ScTaPb3Ge (C2)

This crystal was derived from ScTaGe4 (F222; itself made from TiSi2 by substitution) by replacing 75% of the Ge by Pb in an ordered pattern.

How was it computed?
Structure relaxed by PBE in the program VASP. Also run on that structure: r2SCAN (VASP). Relaxed separately: the machine-learned potential PET-OMAD-S.

Computing times, on virtual CPUs of a shared server
Method | k-points | One run
PBE (VASP) | 9×9×9 | 2.8 min on 8 CPUs
r2SCAN (VASP) | 9×9×9 | 5.2 min on 6 CPUs
PET-OMAD-S | n/a | under 1 s on 1 CPU
One run is the wall time to compute the 6-atom cell from scratch, at fixed geometry with those k-points, plus any analysis of its bands, orbitals and charges, which differs between methods.

A machine-learned potential finds that this structure, once disturbed, distorts and gains at least 33 meV per atom. The density of states is a broadened average over interpolated bands, and can be 20% or more from the value at the Fermi level itself.

What does the calculation predict?
Property | Method and value
Formation energy (eV/atom) | PBE gives 0.145, PET-OMAD-S gives 0.081
Volume per atom (Å³) | PBE gives 23.24, PET-OMAD-S gives 22.12
Density of states within 0.4 eV of E_F (states/eV per atom) | PBE gives 0.55, r2SCAN gives 0.50

It has no band gap in PBE, and the states at the Fermi level are mainly Ta d and Sc d.

What is known of its stability?
At 0 K, PET-OMAD-S finds it unstable against strain. In PBE it is unstable against its elements.

Where are the atoms?
The crystal is monoclinic (C2). Its primitive cell in POSCAR format:
ScTaPb3Ge
1.0
0.1023 4.8746 4.9006
3.0219 0 4.9599
2.9196 4.8746 0.0593
Sc Pb Ge Ta
1 3 1 1
Direct
0.4844 0.5156 0.4844
0.8152 0.1848 0.8152
0.0837 0.4163 0.0837
0.4346 0.0654 0.4346
0.1791 0.8209 0.1791
0.753 0.747 0.753